Crystal record: WMn2Ni (P4/mmm)

WMn2Ni was built from WFe2Ni (P4/mmm) by replacing Fe by Mn.

Our DFT code relaxed the cell in PBEsol, with our DFT code's soft PAW datasets, plane waves to 420 eV, Gaussian smearing of 0.1 eV. That geometry also served for LDA (GPAW). A copy was also relaxed with the machine-learned potential MACE-MPA-0 and r2SCAN-L (VASP).

Computing times, on virtual CPUs of a shared AMD EPYC server
Method | k-points | One run
PBEsol (our DFT code) | 11×11×11 | 41 s on 1 CPU
LDA (GPAW) | 11×11×11 | not given
r2SCAN-L (VASP) | 11×11×11 | not given
RPA@PBEsol (VASP) | n/a | not given
MACE-MPA-0 | n/a | under 1 s on 1 CPU
One run is the wall time to compute the 4-atom cell from scratch, at fixed geometry with those k-points, plus any analysis of its bands, orbitals and charges, which differs between methods. The RPA's time for a cell covers about twenty starts of its program, on the primitive cell and several k-meshes, which count as one run.

The formation energy's elemental references include antiferromagnetic fcc Mn. r2SCAN-L is an orbital-free form of r2SCAN, which takes the density's Laplacian in place of the kinetic energy density. The density of states is a broadened average over interpolated bands, and can be 20% or more from the value at the Fermi level itself. Bulk WMn2Ni was computed with parallel spins. At its relaxed geometry under PBEsol, one antiparallel start ends within 15 meV per magnetic atom, so the true order is left open.

The crystal is tetragonal (P4/mmm). Its primitive cell in POSCAR format:
WMn2Ni
1.0
-3.6377 0 0
0 -3.6377 0
0 0 3.5315
Mn Ni W
2 1 1
Direct
0 0.5 0.5
0.5 0 0.5
0.5 0.5 0
0 0 0

At 0 K, PBEsol finds no imaginary vibration at the zone centre. The RPA's numerical error is about 5 meV per atom in a crystal with a clear gap and 15 in one without (40 in a magnetic metal), or at times three times that, so it doesn't resolve smaller differences. Its formation energies count from magnetic elements whose own energies can be 0.1 to 0.2 eV per atom off. In RPA@PBEsol (VASP), at the PBEsol geometry and so with some strain energy, this crystal's formation energy from the elements is 0.067 eV/atom.

Property | PBEsol | MACE-MPA-0 | r2SCAN-L | LDA
Formation energy (eV/atom) | −0.016 | −0.028 | 0.027 | n/a
Spin moment per atom (μB) | 0.36 | n/a | 0.50 | 0.17
Volume per atom (Å³) | 11.68 | 12.29 | 12.18 | n/a
Bulk modulus (GPa) | 277 | 196 | n/a | n/a
Density of states at E_F (states/eV per atom) | 0.85 | n/a | 0.80 | 1.09
Shear modulus (GPa) | 128 | 95 | n/a | n/a
Debye temperature from elasticity (K) | 469 | 407 | n/a | n/a
Highest phonon at Γ (cm⁻¹) | 286 | 242 | n/a | n/a

It has no band gap in PBEsol, and the states at the Fermi level are mainly Mn d. r2SCAN in the program GPAW has no result, as it relaxes the crystal to another structure. The hybrid HSE06 in our DFT code has no result, as its electronic state failed the program's own checks.